Relaxed structures from a DFT study of Ca on Pb's site in PbZrO3 (Pbam)

They can include metastable forms and reference structures, such as a clean host or a free molecule. Learned potentials proposed many of the starting structures, and made any amorphous part.

A periodic cell (CaO48Pb15Zr16, charge -2), relaxed in r2SCAN:
80
Lattice="-5.9157 0 8.2202 5.9157 0 8.2202 0 11.8259 0" pbc="T T T"
O 0.248 2.755 1.862
O -0.187 9.046 1.863
O 0.171 6.037 2.008
Zr 1.426 4.44 2.114
Zr -1.39 7.354 2.093
O 0.01 11.82 2.494
Ca 1.122 1.498 3.983
O -1.334 1.817 4.125
O 1.637 3.898 4.137
Pb -1.847 4.303 4.128
Pb 1.886 7.573 4.132
O -1.529 7.708 4.142
O 1.246 9.94 4.14
Pb -1.138 10.327 4.138
O 0.146 0.107 5.74
O 3.119 5.765 5.952
O -2.844 5.853 5.955
O -2.858 11.738 6.042
O 3.038 11.772 5.955
Zr 1.42 4.433 6.14
Zr -1.462 1.419 6.176
Zr 4.408 1.45 6.193
Zr -1.381 7.35 6.183
O -3.186 8.668 6.249
O 2.773 8.714 6.177
Zr -4.343 10.339 6.211
Zr 1.552 10.374 6.191
O 0.235 6.1 6.258
O -0.25 9.105 6.406
O 0.137 2.875 6.516
O -2.814 2.968 6.507
O 3.067 2.966 6.491
O 4.757 1.08 8.231
Pb -4.643 1.642 8.193
Pb -1.782 4.345 8.229
Pb 4.116 4.374 8.2
O -4.137 4.704 8.233
Pb -4.286 7.159 8.151
O -1.765 7.248 8.23
O 1.208 10.651 8.233
O -1.184 1.071 8.263
Pb 1.253 1.628 8.271
O 1.798 4.731 8.254
Pb 1.623 7.165 8.341
O 4.158 7.229 8.261
Pb -1.2 10.199 8.254
Pb 4.72 10.222 8.266
O -4.684 10.642 8.253
O -2.777 3.036 10.013
O 3.136 3.013 9.962
O 0.212 2.806 10.084
O 0.165 6.057 10.13
O -0.165 9.009 10.052
O 2.796 8.736 10.234
Zr -1.531 1.432 10.297
Zr 4.41 1.419 10.283
Zr -1.403 7.339 10.276
O -3.086 8.782 10.324
Zr 1.544 10.32 10.283
Zr -4.371 10.363 10.302
Zr 1.501 4.423 10.473
O 2.944 11.824 10.454
O -3.08 0.126 10.633
O -2.867 5.829 10.557
O 3.027 5.896 10.553
O 0.006 11.816 10.713
Pb 1.16 1.399 12.3
Pb -1.72 4.393 12.326
O -1.32 1.849 12.358
O 0.67 4.567 12.354
Pb 1.829 7.512 12.377
O -1.475 7.581 12.36
O 1.297 9.964 12.358
Pb -1.141 10.28 12.438
O 0.083 0.032 13.995
Zr 1.499 4.417 14.223
Zr -1.404 7.336 14.441
O 0.236 6.128 14.564
O -0.23 9.08 14.62
O 0.167 2.856 14.658

A periodic cell (CaO48Pb15Zr16), relaxed in r2SCAN:
80
Lattice="-5.9157 0 8.2202 5.9157 0 8.2202 0 11.8259 0" pbc="T T T"
O 0.12 2.881 1.781
O -0.26 9.079 1.844
Zr 1.43 4.423 2.084
Zr -1.416 7.362 2.051
O 0.081 5.988 2.234
O 0.09 0.103 2.501
Pb 1.782 7.424 4
Pb -1.171 10.398 4.005
O -1.358 1.854 4.122
O 1.646 3.903 4.111
O -1.646 7.753 4.102
O 1.316 9.981 4.099
Pb -1.813 4.436 4.228
Ca 1.093 1.502 4.28
O -3.027 5.971 5.806
O 2.883 5.959 5.761
O -0.089 11.784 5.774
O 2.733 0.219 5.86
O -3.091 0.108 6.029
O -0.105 5.824 5.979
Zr 1.409 4.459 6.15
Zr -1.436 7.401 6.145
Zr -4.413 10.354 6.15
Zr 1.504 10.384 6.129
Zr -1.555 1.449 6.162
Zr 4.34 1.452 6.165
O 0.265 2.74 6.326
O -2.716 3.168 6.355
O 3.212 3.17 6.38
O -3.083 8.818 6.447
O 2.839 8.843 6.429
O -0.123 8.951 6.442
O 4.706 1.146 8.211
O -1.186 1.16 8.212
Pb -4.722 1.541 8.234
Pb 1.201 1.564 8.233
Pb -1.762 4.389 8.239
O -4.159 4.761 8.225
O 1.754 4.753 8.198
O -1.786 7.064 8.219
O 4.13 7.079 8.218
Pb -4.171 7.47 8.193
Pb 1.746 7.476 8.199
Pb -1.204 10.301 8.185
Pb 4.697 10.274 8.198
O -4.754 10.707 8.229
O 1.196 10.708 8.206
Pb 4.156 4.378 8.256
O 0.119 2.891 10.003
O -2.837 3.041 9.981
O 3.08 3.044 10.009
O -0.236 9.055 10.048
O -3.205 8.711 10.07
O 2.706 8.695 10.066
Zr -1.526 1.498 10.277
Zr 4.401 1.496 10.306
Zr 1.427 4.447 10.279
Zr -1.424 7.374 10.269
Zr -4.388 10.42 10.279
Zr 1.542 10.402 10.264
O 0.069 5.996 10.41
O 3.07 11.739 10.417
O -2.901 11.799 10.469
O 0.033 0.04 10.63
O 2.983 5.9 10.62
O -2.932 5.88 10.662
Pb 1.787 7.399 12.218
Pb -1.171 10.383 12.207
O -1.354 1.855 12.329
O 1.603 4.093 12.333
O -1.626 7.766 12.32
O 1.326 10.007 12.322
Pb 1.139 1.511 12.449
Pb -1.79 4.452 12.423
O -0.103 11.774 14.019
O -0.113 5.838 14.244
Zr 1.399 4.485 14.397
Zr -1.449 7.406 14.363
O 0.238 2.766 14.565
O -0.118 8.934 14.67

A periodic cell (CaO48Pb15Zr16, charge -1, atomic moments summing to 0.6 μB), relaxed in r2SCAN:
80
Lattice="-5.9157 0 8.2202 5.9157 0 8.2202 0 11.8259 0" pbc="T T T"
O 0.228 2.755 1.857
Zr -1.509 1.439 2.097
Zr 1.425 4.404 2.093
Zr -1.408 7.378 2.059
O -0.045 8.86 2.054
O -0.059 5.812 2.272
O 0.005 11.817 2.541
O -1.355 1.841 4.135
O 1.68 3.881 4.121
Pb -1.816 4.404 4.082
Pb 1.763 7.43 4.052
O -1.675 7.699 4.137
O 1.435 9.981 4.141
Pb -1.152 10.356 4.075
Ca 1.102 1.479 4.177
O 2.58 0.409 5.705
O -3.001 5.929 5.846
O 2.913 5.921 5.763
O -0.096 11.739 5.787
O -3.014 0.026 6.04
O -0.027 5.846 6.007
Zr 1.593 10.446 6.146
Zr -1.537 1.439 6.158
Zr 4.315 1.402 6.169
Zr 1.441 4.416 6.154
Zr -1.4 7.353 6.165
Zr -4.385 10.352 6.187
O 0.244 2.739 6.342
O -2.775 3.084 6.425
O 3.221 3.152 6.408
O -3.106 8.762 6.45
O -0.107 8.946 6.439
O 2.799 8.752 6.478
Pb 4.501 10.327 8.017
O -1.17 1.17 8.231
O 4.702 1.181 8.239
Pb -4.728 1.516 8.199
Pb 1.213 1.541 8.225
Pb 4.192 4.338 8.243
Pb -1.76 4.359 8.226
O 1.767 4.685 8.22
O -1.783 7.025 8.229
O 4.162 6.993 8.232
Pb -4.138 7.463 8.235
Pb 1.739 7.482 8.229
Pb -1.166 10.265 8.182
O -4.758 10.657 8.227
O 1.212 10.733 8.216
O -4.16 4.726 8.252
O -2.728 3.112 10.047
O 2.795 8.739 10.014
O -3.092 8.777 10.019
O -0.131 8.937 9.978
O 0.208 2.791 10.085
O 3.185 3.107 10.113
Zr -1.546 1.434 10.291
Zr 1.42 4.435 10.278
Zr -1.424 7.363 10.287
Zr -4.412 10.374 10.276
Zr 1.538 10.357 10.294
O -0.039 5.865 10.426
O -3.053 0.093 10.478
O 2.957 11.816 10.451
O -0.03 11.782 10.643
O -3.016 5.934 10.657
O 2.92 5.919 10.672
Pb 1.129 1.48 12.346
O -1.32 1.848 12.339
Pb -1.792 4.384 12.345
O -1.644 7.755 12.327
O 1.34 9.983 12.336
O 1.612 4.075 12.351
Pb 1.817 7.325 12.358
Pb -1.157 10.299 12.4
O -0.021 0 14.012
O -0.039 5.87 14.251
Zr 1.412 4.425 14.405
Zr -1.456 7.34 14.39
O -0.202 8.99 14.54
O 0.173 2.798 14.617

A periodic cell (CaO96Pb31Zr32), relaxed in r2SCAN:
160
Lattice="0 11.8259 -8.2202 0 -11.8259 -8.2202 -11.8314 0 -8.2202" pbc="T T T"
Zr -10.309 -1.428 -22.582
O -8.955 0.101 -22.341
O -11.825 0.019 -22.155
O -10.517 -1.878 -20.552
O -10.146 3.897 -20.554
Ca -10.728 1.511 -20.51
O -5.957 -0.017 -18.876
O -9.003 0.143 -18.791
Zr -10.413 -7.372 -18.492
Zr -10.312 -1.431 -18.524
Zr -7.462 1.471 -18.505
Zr -10.395 4.429 -18.519
O -11.636 -9.008 -18.261
O -9.045 -3.043 -18.252
O -11.581 2.757 -18.33
O -5.708 2.808 -18.261
O -6.091 -2.829 -18.239
O -8.641 3.13 -18.244
Pb -7.659 -7.432 -16.452
Pb -10.088 -4.362 -16.466
O -10.64 -1.098 -16.454
O -7.114 1.138 -16.45
O -10.067 4.747 -16.456
Pb -10.608 -10.285 -16.434
O -10.062 -7.065 -16.428
O -7.704 -4.764 -16.438
Pb -7.115 -1.55 -16.427
O -4.737 -1.138 -16.441
O -1.163 1.147 -16.434
Pb -10.609 1.536 -16.444
Pb -4.702 1.529 -16.445
Pb -7.654 4.391 -16.433
O -7.706 7.057 -16.446
Pb -10.087 7.464 -16.418
O -8.654 -8.711 -14.658
O -11.601 -9.046 -14.582
O -9.075 -3.093 -14.635
O -3.152 -3.097 -14.634
O -6.116 -2.815 -14.636
O -11.636 2.82 -14.611
O -5.719 2.817 -14.64
O -8.675 3.106 -14.62
O -2.752 3.106 -14.63
O -9.057 8.767 -14.63
Zr -7.455 -10.35 -14.384
Zr -10.393 -7.398 -14.364
Zr -4.492 -7.374 -14.384
Zr -7.346 -4.45 -14.379
Zr -10.296 -1.455 -14.389
Zr -4.373 -1.462 -14.382
Zr -7.449 1.471 -14.386
Zr -1.518 1.469 -14.363
Zr -4.49 4.45 -14.384
Zr -10.41 4.452 -14.388
Zr -7.339 7.382 -14.384
O -11.825 -5.93 -14.193
O -5.916 -5.908 -14.239
O -8.868 0.003 -14.23
O -2.945 -0.007 -14.232
O -11.827 5.924 -14.239
O -5.915 5.917 -14.238
O -8.882 -5.917 -13.971
O -2.954 -5.91 -14.009
O -5.913 0.004 -14.013
O -8.879 5.925 -14.024
O -2.958 5.921 -14.008
Pb -7.074 10.359 -12.352
Pb -4.767 -10.347 -12.326
O -7.239 -9.958 -12.335
O -4.28 -7.748 -12.331
Pb -7.693 -7.388 -12.311
Pb -1.796 -7.368 -12.327
Pb -10.036 -4.422 -12.337
Pb -4.103 -4.444 -12.333
O -7.549 -4.054 -12.332
O -1.627 -4.087 -12.331
O -10.505 -1.823 -12.331
O -4.594 -1.838 -12.333
Pb -7.075 -1.457 -12.334
Pb -1.172 -1.425 -12.337
Pb -10.683 1.481 -12.329
Pb -4.751 1.467 -12.331
O -7.236 1.844 -12.332
O -1.354 1.857 -12.328
O -10.196 4.089 -12.329
O -4.287 4.074 -12.331
Pb -1.799 4.427 -12.331
Pb -7.727 4.452 -12.332
Pb -10.04 7.398 -12.336
Pb -4.108 7.383 -12.335
O -7.548 7.747 -12.332
O -4.598 9.997 -12.333
O -8.891 -5.911 -10.696
O -2.96 -5.906 -10.653
O -5.918 0 -10.657
O -0.021 -0.001 -10.713
O -2.962 5.924 -10.659
O -8.884 5.93 -10.64
O -0.003 5.885 -10.471
O -5.927 -5.917 -10.423
O -0.004 -5.909 -10.427
O -8.875 0.006 -10.429
O -2.97 0.011 -10.425
O -5.919 5.913 -10.425
Zr -1.537 -10.355 -10.271
Zr -4.491 -7.374 -10.275
Zr -7.346 -4.446 -10.284
Zr -1.418 -4.434 -10.279
Zr -10.297 -1.456 -10.272
Zr -4.38 -1.464 -10.282
Zr -7.449 1.468 -10.279
Zr -1.53 1.466 -10.294
Zr -4.49 4.452 -10.279
Zr -7.338 7.385 -10.28
Zr -1.412 7.369 -10.284
Zr -4.382 10.358 -10.281
O -2.761 -8.722 -10.025
O -9.073 -3.092 -10.023
O -3.148 -3.091 -10.029
O -6.116 -2.817 -10.028
O -0.178 -2.815 -10.009
O -5.716 2.815 -10.028
O -8.674 3.106 -10.041
O -2.748 3.114 -10.03
O -3.139 8.741 -10.04
O -0.183 9.003 -10.022
Pb -1.744 -7.44 -8.22
O -4.131 -7.047 -8.22
O -1.772 -4.776 -8.217
Pb -4.161 -4.384 -8.214
Pb -7.124 -1.537 -8.231
Pb -1.205 -1.522 -8.224
O -10.649 -1.109 -8.209
O -4.74 -1.14 -8.222
O -7.102 1.132 -8.218
O -1.16 1.162 -8.226
Pb -4.701 1.527 -8.223
Pb -1.751 4.391 -8.214
O -4.13 4.78 -8.221
O -1.771 7.051 -8.226
Pb -4.167 7.443 -8.23
Pb -1.215 10.299 -8.227
O -3.142 -3.089 -6.406
O -6.103 -2.819 -6.412
O -0.183 -2.818 -6.425
O -5.711 2.814 -6.409
O -2.761 3.104 -6.412
O -0.193 9.025 -6.421
Zr -1.409 -4.455 -6.161
Zr -4.376 -1.465 -6.166
Zr -1.534 1.472 -6.165
Zr -1.417 7.391 -6.164
O -2.966 0.012 -6.023
O -5.938 -0.009 -5.786
O -0.005 -0.001 -5.788
O -1.622 -4.067 -4.113
Pb -1.155 -1.459 -4.114
O -1.333 1.838 -4.109
O -0.011 -0.004 -2.433
O -2.979 0.02 -2.199

A periodic cell (CaO96Pb31Zr32, charge -2), relaxed in r2SCAN:
160
Lattice="0 11.8259 -8.2202 0 -11.8259 -8.2202 -11.8314 0 -8.2202" pbc="T T T"
Zr -10.299 -1.431 -22.586
O -9.023 0.163 -22.401
Ca -10.777 1.562 -20.579
O -10.152 3.911 -20.551
O -10.374 -1.843 -20.544
Pb -7.25 -1.548 -20.224
O -9.47 0.64 -18.909
O -5.795 0.089 -18.833
O -11.801 -5.91 -18.654
Zr -10.217 -1.31 -18.563
Zr -10.397 -7.401 -18.494
O -6.136 -2.779 -18.454
Zr -7.587 1.37 -18.546
Zr -10.383 4.42 -18.518
O -11.653 -8.999 -18.266
O -11.621 2.778 -18.347
O -9.071 -3.123 -18.199
O -5.782 2.863 -18.246
O -8.623 3.156 -18.212
Pb -7.428 -1.469 -16.821
Pb -4.78 1.527 -16.57
Pb -10.141 -4.342 -16.491
O -4.672 -1.231 -16.466
O -10.532 -1.059 -16.478
O -7.181 1.148 -16.47
Pb -10.582 1.56 -16.51
Pb -7.617 4.343 -16.46
Pb -10.587 -10.3 -16.422
Pb -7.64 -7.486 -16.419
O -10.065 -7.115 -16.426
O -7.657 -4.813 -16.432
O -1.153 1.143 -16.432
O -10.089 4.711 -16.448
O -7.688 7.047 -16.439
Pb -10.062 7.466 -16.403
O -5.726 2.815 -14.686
O -8.994 8.822 -14.691
O -8.632 -8.712 -14.625
O -9.078 -3.115 -14.625
O -3.096 -3.078 -14.631
O -11.625 2.809 -14.56
O -8.643 3.118 -14.578
O -2.732 3.134 -14.609
O -11.573 -9.09 -14.537
Zr -7.448 -10.392 -14.38
Zr -10.397 -7.399 -14.369
Zr -4.511 -7.374 -14.392
Zr -7.339 -4.421 -14.399
O -5.977 -2.942 -14.354
Zr -10.291 -1.462 -14.385
Zr -4.422 -1.478 -14.445
Zr -7.436 1.443 -14.393
Zr -1.547 1.46 -14.383
Zr -4.503 4.435 -14.394
Zr -10.41 4.452 -14.397
Zr -7.333 7.394 -14.372
O -5.965 -5.955 -14.206
O -8.893 0.025 -14.182
O -2.965 0 -14.19
O -5.944 5.89 -14.21
O -8.886 -5.94 -13.951
O -2.977 -5.884 -14.017
O -5.899 0.005 -13.988
O -8.915 5.962 -14.032
O -2.984 5.954 -14.017
O -0.048 -0.035 -13.936
Pb -10.026 -4.439 -12.365
Pb -4.126 -4.389 -12.394
Pb -7.054 -1.519 -12.385
Pb -10.66 1.467 -12.396
Pb -7.724 4.388 -12.397
Pb -1.803 4.426 -12.372
Pb -4.775 -10.392 -12.327
O -7.222 -10.035 -12.329
O -4.281 -7.738 -12.339
Pb -7.689 -7.393 -12.344
Pb -1.821 -7.353 -12.347
O -7.615 -4.076 -12.315
O -1.617 -4.094 -12.332
O -10.472 -1.835 -12.337
O -4.495 -1.804 -12.316
Pb -1.25 -1.381 -12.341
Pb -4.711 1.393 -12.332
O -1.387 1.836 -12.334
O -7.242 1.859 -12.343
O -10.171 4.086 -12.33
O -4.29 4.077 -12.342
Pb -10.046 7.384 -12.271
Pb -4.104 7.367 -12.296
O -7.614 7.766 -12.322
O -4.335 10.039 -12.346
O -8.898 -5.909 -10.676
O -0.159 -0.101 -10.67
O -11.816 0.002 -10.672
O -5.918 -0.002 -10.682
O -2.956 5.929 -10.69
O -2.935 -5.922 -10.635
O -8.867 5.91 -10.639
O -0.001 5.879 -10.458
O -5.936 -5.913 -10.443
O -8.869 0.002 -10.434
O -3.027 0.068 -10.438
O -5.877 5.93 -10.44
Zr -1.511 -10.344 -10.283
Zr -4.51 -7.372 -10.294
Zr -7.357 -4.455 -10.28
Zr -1.393 -4.429 -10.283
Zr -10.291 -1.453 -10.287
Zr -4.374 -1.463 -10.281
Zr -7.437 1.457 -10.293
Zr -1.538 1.478 -10.291
Zr -4.482 4.418 -10.284
Zr -7.348 7.313 -10.254
Zr -1.394 7.365 -10.295
Zr -4.334 10.36 -10.287
O -2.804 -8.765 -10.03
O -9.058 -3.078 -9.979
O -3.073 -3.044 -9.988
O -0.081 -2.865 -9.991
O -6.093 -2.832 -10.049
O -5.728 2.824 -10.019
O -8.678 3.084 -10.044
O -2.761 3.128 -10.028
O -3.136 8.697 -10.029
O -0.182 9.007 -10.016
Pb -1.763 -7.419 -8.258
Pb -1.167 -1.525 -8.293
O -4.137 -7.06 -8.227
O -1.733 -4.82 -8.228
Pb -4.153 -4.349 -8.201
Pb -7.105 -1.571 -8.219
O -10.65 -1.077 -8.216
O -4.736 -1.114 -8.241
O -7.12 1.133 -8.227
O -1.148 1.195 -8.236
Pb -4.713 1.465 -8.168
Pb -1.745 4.393 -8.216
O -4.124 4.814 -8.226
O -1.77 7.03 -8.23
Pb -4.133 7.455 -8.215
Pb -1.205 10.302 -8.22
O -3.074 -3.052 -6.502
O -5.991 -2.916 -6.507
O -0.135 -2.842 -6.499
O -5.751 2.853 -6.43
O -2.766 3.107 -6.417
O -0.123 8.975 -6.435
Zr -1.413 -4.436 -6.177
Zr -1.531 1.473 -6.181
Zr -1.401 7.395 -6.162
Zr -4.393 -1.474 -6.136
O -2.934 -0.001 -6.088
O -0.024 -5.962 -5.977
O -0.035 5.878 -6.006
O -5.858 0.054 -5.873
O -0.007 -0.024 -5.792
O -1.613 -4.046 -4.125
Pb -1.215 -1.418 -4.101
O -1.345 1.811 -4.12
O -2.864 -0.051 -2.189

A periodic cell (CaO96Pb31Zr32, charge -1, atomic moments summing to 0.5 μB), relaxed in r2SCAN:
160
Lattice="0 11.8259 -8.2202 0 -11.8259 -8.2202 -11.8314 0 -8.2202" pbc="T T T"
Zr -10.322 -1.449 -22.589
O -9.042 0.157 -22.294
Ca -10.708 1.467 -20.552
O -10.148 3.872 -20.55
O -10.547 -1.921 -20.55
O -6.005 -0.073 -18.868
O -9.039 0.157 -18.805
Zr -10.415 -7.386 -18.476
Zr -10.323 -1.448 -18.51
Zr -7.467 1.449 -18.499
Zr -10.397 4.399 -18.519
O -11.556 2.703 -18.341
O -5.656 2.739 -18.297
O -8.587 3.159 -18.304
O -9.03 -3.032 -18.243
O -6.076 -2.872 -18.199
Pb -10.093 -4.375 -16.474
O -10.63 -1.073 -16.45
O -7.129 1.158 -16.451
Pb -7.621 4.435 -16.463
O -10.053 4.675 -16.47
O -7.723 7.031 -16.45
Pb -10.601 -10.302 -16.445
Pb -7.627 -7.412 -16.427
O -10.054 -7.146 -16.411
O -7.718 -4.791 -16.433
Pb -7.116 -1.602 -16.418
O -4.742 -1.126 -16.439
O -1.168 1.172 -16.433
Pb -10.606 1.523 -16.433
Pb -4.699 1.502 -16.44
Pb -10.095 7.451 -16.408
O -9.034 -3.063 -14.683
O -3.067 -3.024 -14.717
O -8.6 -8.68 -14.596
O -6.069 -2.883 -14.647
O -11.617 2.771 -14.586
O -5.695 2.773 -14.617
O -2.722 3.123 -14.569
O -9.027 8.794 -14.638
O -11.556 -9.121 -14.54
O -8.668 3.107 -14.538
Zr -7.466 -10.378 -14.381
Zr -10.393 -7.427 -14.361
Zr -4.503 -7.381 -14.39
O -6.04 -6.041 -14.385
Zr -7.357 -4.477 -14.372
Zr -10.293 -1.471 -14.391
Zr -4.371 -1.465 -14.385
Zr -7.459 1.468 -14.388
Zr -1.522 1.465 -14.367
Zr -10.417 4.442 -14.405
Zr -4.488 4.431 -14.387
Zr -7.351 7.357 -14.37
Zr -1.448 -4.45 -14.329
O -5.947 5.863 -14.269
O -8.897 0.014 -14.212
O -2.993 0.03 -14.228
O -8.924 5.941 -14.057
O -8.953 -5.888 -13.981
O -3.009 -5.883 -14.026
O -5.949 -0.04 -14.029
O -3.006 5.94 -14.006
O -0.059 -0.057 -13.928
Pb -4.772 -10.311 -12.317
O -7.224 -9.97 -12.331
O -4.303 -7.764 -12.331
Pb -7.705 -7.462 -12.321
Pb -1.817 -7.452 -12.329
Pb -10.059 -4.466 -12.329
Pb -4.186 -4.417 -12.321
O -1.014 -4.222 -12.327
O -7.635 -4.068 -12.332
O -10.511 -1.839 -12.331
O -4.619 -1.825 -12.332
Pb -7.079 -1.446 -12.337
Pb -1.181 -1.446 -12.329
Pb -10.691 1.496 -12.33
Pb -4.753 1.478 -12.342
O -7.21 1.821 -12.33
O -1.341 1.845 -12.331
O -10.247 4.128 -12.33
O -4.31 4.061 -12.33
Pb -7.765 4.414 -12.338
Pb -1.802 4.383 -12.341
Pb -4.118 7.349 -12.324
Pb -10.172 7.392 -12.329
O -7.47 7.713 -12.331
O -4.622 9.974 -12.33
Pb -7.09 10.335 -12.328
O -8.956 -5.889 -10.686
O -0.056 -0.056 -10.737
O -3.004 5.938 -10.651
O -3.015 -5.875 -10.644
O -5.948 -0.041 -10.631
O -8.921 5.94 -10.602
O -8.9 0.016 -10.45
O -0.047 5.817 -10.46
O -2.982 0.02 -10.431
O -5.942 5.87 -10.394
Zr -1.541 -10.375 -10.265
Zr -4.502 -7.38 -10.272
O -0.059 -5.989 -10.272
Zr -7.353 -4.475 -10.295
Zr -1.436 -4.453 -10.322
Zr -10.292 -1.472 -10.269
Zr -4.371 -1.462 -10.28
Zr -7.457 1.464 -10.274
Zr -1.523 1.465 -10.295
Zr -4.488 4.428 -10.276
Zr -1.411 7.34 -10.278
Zr -7.351 7.355 -10.291
Zr -4.393 10.344 -10.276
O -6.074 -6.079 -10.248
O -2.725 -8.696 -10.087
O -11.615 2.768 -10.076
O -8.666 3.106 -10.104
O -2.73 3.115 -10.081
O -9.036 -3.069 -9.984
O -3.08 -3.045 -9.98
O -6.07 -2.885 -10.009
O -5.704 2.781 -10.033
O -3.116 8.756 -10.022
O -0.154 8.955 -9.994
O -0.152 -2.857 -9.929
Pb -1.711 -7.414 -8.242
O -4.109 -7.11 -8.22
O -1.773 -4.826 -8.203
Pb -4.146 -4.381 -8.205
Pb -7.114 -1.6 -8.24
Pb -1.22 -1.579 -8.221
O -10.627 -1.079 -8.21
O -4.736 -1.134 -8.225
O -7.129 1.151 -8.21
O -1.163 1.167 -8.228
Pb -4.703 1.511 -8.22
Pb -1.716 4.417 -8.191
O -4.112 4.72 -8.222
O -1.774 6.998 -8.238
Pb -4.145 7.436 -8.236
Pb -1.225 10.234 -8.213
O -6.069 -2.88 -6.465
O -0.15 8.967 -6.508
O -3.112 -3.071 -6.423
O -0.153 -2.87 -6.445
O -5.671 2.752 -6.379
O -2.731 3.124 -6.358
Zr -1.409 -4.485 -6.16
Zr -4.391 -1.48 -6.163
Zr -1.543 1.452 -6.174
O -0.058 5.845 -6.161
O -0.049 -6.013 -5.98
O -3.011 0.028 -6.028
O -6.005 -0.078 -5.8
O -0.041 -0.041 -5.783
O -1.628 -4.091 -4.11
Pb -1.149 -1.48 -4.109
O -1.34 1.826 -4.11
O -0.043 -0.043 -2.437
O -3.022 0.037 -2.196

A periodic cell (CaO96Pb31Zr32), relaxed in r2SCAN:
160
Lattice="0 11.8259 -8.2202 0 -11.8259 -8.2202 -11.8314 0 -8.2202" pbc="T T T"
Zr -10.311 -1.43 -22.579
O -8.988 0.131 -22.317
O -10.518 -1.878 -20.55
Ca -10.718 1.5 -20.555
O -10.147 3.893 -20.55
O -5.952 -0.017 -18.874
O -8.983 0.125 -18.78
O -11.829 5.89 -18.691
Zr -10.413 -7.374 -18.493
Zr -10.312 -1.43 -18.521
Zr -7.46 1.472 -18.501
Zr -10.395 4.427 -18.519
O -9.051 -3.05 -18.251
O -11.594 2.77 -18.308
O -5.711 2.81 -18.257
O -6.098 -2.826 -18.243
O -8.65 3.12 -18.229
Pb -7.656 -7.435 -16.45
Pb -10.087 -4.363 -16.463
O -10.644 -1.103 -16.453
O -10.064 4.756 -16.455
Pb -10.61 -10.29 -16.439
O -10.066 -7.075 -16.426
O -7.706 -4.769 -16.436
Pb -7.119 -1.546 -16.425
O -4.739 -1.14 -16.439
O -7.109 1.133 -16.446
O -1.161 1.154 -16.434
Pb -10.608 1.539 -16.446
Pb -4.702 1.527 -16.442
Pb -7.657 4.391 -16.431
O -7.706 7.059 -16.445
Pb -10.088 7.461 -16.416
O -11.589 -9.059 -14.569
O -8.644 -8.701 -14.645
O -9.072 -3.091 -14.639
O -3.148 -3.093 -14.633
O -6.115 -2.819 -14.635
O -11.635 2.817 -14.616
O -5.716 2.814 -14.637
O -8.673 3.107 -14.619
O -2.747 3.112 -14.63
O -9.047 8.779 -14.63
Zr -7.461 -10.354 -14.38
Zr -10.394 -7.399 -14.362
Zr -4.492 -7.376 -14.386
Zr -7.347 -4.45 -14.377
Zr -10.296 -1.456 -14.389
Zr -4.376 -1.463 -14.38
Zr -7.449 1.469 -14.384
Zr -1.522 1.468 -14.363
Zr -4.489 4.449 -14.383
Zr -10.412 4.453 -14.39
Zr -7.337 7.382 -14.382
O -5.925 -5.916 -14.237
O -8.872 0.004 -14.23
O -2.958 0.003 -14.234
O -5.917 5.912 -14.237
O -8.889 -5.912 -13.966
O -2.959 -5.908 -14.008
O -5.916 0.001 -14.008
O -8.883 5.929 -14.023
O -2.962 5.923 -14.005
O -0.01 0.006 -13.942
Pb -4.771 -10.346 -12.331
O -7.24 -9.958 -12.33
O -4.281 -7.75 -12.33
Pb -7.694 -7.392 -12.341
Pb -1.797 -7.369 -12.332
Pb -10.037 -4.427 -12.33
Pb -4.104 -4.446 -12.329
O -7.548 -4.053 -12.33
O -1.627 -4.089 -12.33
O -10.506 -1.824 -12.33
O -4.595 -1.839 -12.33
Pb -7.076 -1.457 -12.33
Pb -1.173 -1.426 -12.33
Pb -10.685 1.481 -12.331
Pb -4.75 1.465 -12.33
O -7.236 1.844 -12.331
O -1.351 1.859 -12.331
O -10.196 4.089 -12.331
O -4.288 4.073 -12.331
Pb -1.798 4.423 -12.33
Pb -7.728 4.45 -12.33
Pb -10.041 7.396 -12.329
Pb -4.107 7.381 -12.33
O -7.547 7.745 -12.33
O -4.601 9.997 -12.33
Pb -7.075 10.356 -12.327
O -8.886 -5.916 -10.694
O -2.957 -5.91 -10.653
O -5.917 0.001 -10.652
O -0.006 0.01 -10.721
O -2.961 5.922 -10.656
O -8.883 5.927 -10.637
O -5.921 -5.912 -10.421
O -0.001 -5.906 -10.424
O -8.872 0.003 -10.431
O -2.957 0.001 -10.428
O -5.917 5.913 -10.424
Zr -1.537 -10.356 -10.274
Zr -4.493 -7.376 -10.276
Zr -7.347 -4.451 -10.284
Zr -1.418 -4.435 -10.277
Zr -10.297 -1.456 -10.272
Zr -4.376 -1.463 -10.28
Zr -7.451 1.469 -10.278
Zr -1.521 1.467 -10.298
Zr -4.49 4.449 -10.278
Zr -7.338 7.381 -10.278
Zr -1.411 7.369 -10.281
Zr -4.38 10.358 -10.277
O -2.762 -8.723 -10.026
O -9.077 -3.095 -10.025
O -3.152 -3.096 -10.028
O -6.118 -2.817 -10.026
O -0.187 -2.808 -10.013
O -11.639 2.819 -10.047
O -5.719 2.816 -10.024
O -8.677 3.105 -10.042
O -2.751 3.108 -10.03
O -3.142 8.738 -10.038
O -0.184 9.005 -10.018
Pb -1.748 -7.438 -8.224
O -4.131 -7.047 -8.22
O -1.772 -4.777 -8.215
Pb -4.164 -4.386 -8.211
Pb -7.118 -1.549 -8.235
Pb -1.211 -1.525 -8.218
O -10.644 -1.103 -8.207
O -4.739 -1.139 -8.221
O -7.112 1.135 -8.214
O -1.162 1.152 -8.226
Pb -4.701 1.527 -8.22
Pb -1.746 4.387 -8.22
O -4.131 4.779 -8.221
O -1.771 7.05 -8.225
Pb -4.162 7.441 -8.228
Pb -1.211 10.301 -8.221
O -3.138 -3.085 -6.403
O -6.094 -2.828 -6.419
O -0.181 -2.823 -6.422
O -5.707 2.807 -6.403
O -2.759 3.105 -6.415
O -0.185 9.016 -6.426
Zr -1.41 -4.458 -6.159
Zr -4.38 -1.468 -6.162
Zr -1.537 1.47 -6.168
Zr -1.418 7.39 -6.162
O 0.001 -5.939 -5.97
O -2.977 0.017 -6.022
O -0.001 5.92 -6.015
O -5.955 -0.018 -5.787
O -0.01 -0.005 -5.788
O -1.622 -4.067 -4.11
Pb -1.156 -1.46 -4.11
O -1.334 1.836 -4.111
O -0.009 -0.003 -2.432
O -2.976 0.016 -2.198
